Crystal record: HgTiNSb (P3m1)

The starting structure is that of InN (P6_3mc), with half of the N replaced by Sb and In replaced by equal parts of Hg and Ti in one ordered arrangement.

How was it computed?
GPAW relaxed the cell in PBE, with GPAW's PBE PAW data sets, plane waves to 850 eV, Gaussian smearing of 0.1 eV. A copy was also relaxed with the machine-learned potential PET-MAD-S 1.6.

Computing times, on virtual CPUs of a shared server
Method | k-points | One run
PBE (GPAW) | 9×9×6 | 3.2 min on 2 CPUs
MS2 (VASP) | 9×9×6 | not given
PET-MAD-S 1.6 | n/a | under 1 s on 1 CPU
One run is the wall time to compute the 4-atom cell from scratch, at fixed geometry with those k-points, plus any analysis of its bands, orbitals and charges, which differs between methods.

A machine-learned potential finds that this structure, once disturbed, distorts and gains at least 156 meV per atom. The density of states is a broadened average over interpolated bands, and can be 20% or more from the value at the Fermi level itself. The orbitals' densities at the program's own Fermi level add up to more than the PBE density of states. Two such values in three are over 10% too low, and some by half.

Where are the atoms?
data_HgTiNSb
_symmetry_space_group_name_H-M 'P3m1'
_symmetry_Int_Tables_number 156
_cell_length_a 4.322
_cell_length_b 4.322
_cell_length_c 6.004
_cell_angle_alpha 90
_cell_angle_beta 90
_cell_angle_gamma 120
loop_
_atom_site_label
_atom_site_fract_x
_atom_site_fract_y
_atom_site_fract_z
N1 0.3333 0.6667 0.8716
Ti1 0.3333 0.6667 0.5805
Sb1 0 0 0.3893
Hg1 0 0 0.9186

What does the calculation predict?
Formation energy (eV/atom): PBE gives 0.177, PET-MAD-S 1.6 gives 0.125
Volume per atom (Å³): PBE gives 24.28, PET-MAD-S 1.6 gives 23.21
Density of states at E_F (states/eV per atom): PBE gives 0.11

It has no band gap in PBE.

What is known of its stability?
At 0 K, PET-MAD-S 1.6 finds almost no stiffness against one strain. In PBE it is unstable against its elements.